Relaxed structures: WSiC2

One point defect at a time was put into WSiC2: C vacancy (next to 1 Si and 3 W); Si vacancy; W vacancy. The perfect cell has 36 atoms. Its lattice was held, and the atoms relaxed.

A neutral Si vacancy in WSiC2 (P3m1), 36-atom cell, relaxed in PBEsol (VASP):
{"group": "R3m", "cell": {"a": 9.27, "c": 16.763}, "sites": [["C", "3a", 0, 0, 0.0168], ["C", "3a", 0, 0, 0.3356], ["C", "3a", 0, 0, 0.6738], ["C", "9b", 0.2123, 0.4245, 0.5115], ["C", "9b", 0.2216, 0.1108, 0.1849], ["C", "9b", 0.222, 0.4439, 0.1888], ["C", "18c", 0.0052, 0.3336, 0.003], ["Si", "3a", 0, 0, 0.2212], ["Si", "3a", 0, 0, 0.558], ["Si", "18c", 0.0004, 0.3357, 0.5541], ["W", "9b", 0.2193, 0.1097, 0.3958], ["W", "9b", 0.2198, 0.4396, 0.7272], ["W", "9b", 0.2201, 0.4402, 0.3964]]}

A neutral W vacancy in WSiC2 (P3m1), 36-atom cell, relaxed in PBEsol (VASP):
{"group": "R3m", "cell": {"a": 9.27, "c": 16.763}, "sites": [["C", "3a", 0, 0, 0.0607], ["C", "3a", 0, 0, 0.4091], ["C", "3a", 0, 0, 0.7864], ["C", "9b", 0.0818, 0.5409, 0.5656], ["C", "9b", 0.1079, 0.2158, 0.2192], ["C", "9b", 0.1101, 0.2201, 0.5603], ["C", "18c", 0.0037, 0.3358, 0.4075], ["Si", "9b", 0.1045, 0.5522, 0.45], ["Si", "9b", 0.1088, 0.2175, 0.1034], ["Si", "9b", 0.1099, 0.2198, 0.4448], ["W", "3a", 0, 0, 0.2777], ["W", "3a", 0, 0, 0.9294], ["W", "18c", 0.0166, 0.3441, 0.2825]]}
